Trigonal Ba2CdO3 from first principles

Ba2CdO3 was derived from Sr2CdO3 (P-3m1) by replacing Sr by Ba.

How was it computed?
We optimised the atoms and lattice with plane-wave r2SCAN in VASP, keeping the symmetry. We then ran the hybrid HSE06 (VASP) on the result. For comparison we relaxed it with PBEsol (Quantum ESPRESSO).

Computing times, on virtual CPUs of a shared AMD EPYC server
Method | k-points | One run
r2SCAN (VASP) | 8×8×3 | not given
PBEsol (Quantum ESPRESSO) | 8×8×3 | 2.2 min on 1 CPU
rSCAN (Quantum ESPRESSO) | 8×8×3 | 6.9 min on 2 CPUs
mBEEF (VASP) | 8×8×3 | not given
DD-RSH-CAM (VASP) | 5×5×2 | not given
HSE06 (VASP) | 5×5×2 | not given
One run is the wall time to compute the 6-atom cell from scratch, at fixed geometry with those k-points, plus any analysis of its bands, orbitals and charges, which differs between methods. One run of DD-RSH-CAM (VASP) leaves out the run for its permittivity.

A machine-learned potential finds that this structure, once disturbed, distorts and gains at least 23 meV per atom.

Where are the atoms?
{"space_group": "P-3m1 (No. 164)", "abc_angstrom": [3.742, 3.742, 8.949], "angles": [90, 90, 120], "sites": [["O", "1b", 0, 0, 0.5], ["O", "2d", 0.6667, 0.3333, 0.1371], ["Ba", "2d", 0.3333, 0.6667, 0.3144], ["Cd", "1a", 0, 0, 0]]}

Ba has 6 O at 2.68 to 2.73 Å; Cd has 6 O at 2.48 Å.

What is known of its stability?
At 0 K, PBEsol finds almost no stiffness against one strain, though PBEsol in the program VASP finds no imaginary vibration at the zone centre.

What does the calculation predict?
Property | Method and value
Band gap (eV) | r2SCAN gives 2.35, HSE06 gives 3.18, PBEsol gives 1.79
Formation energy (eV/atom) | r2SCAN gives −2.222, PBEsol gives −2.017
Volume per atom (Å³) | r2SCAN gives 18.09, PBEsol gives 17.83
Harmonic-mean electron mass (m_e) | r2SCAN gives 0.393, PBEsol gives 0.344
Harmonic-mean hole mass (m_e) | r2SCAN gives 0.97, PBEsol gives 0.93

In r2SCAN the gap is indirect; the valence edge is mainly O p; the conduction edge is mainly Cd s and O p.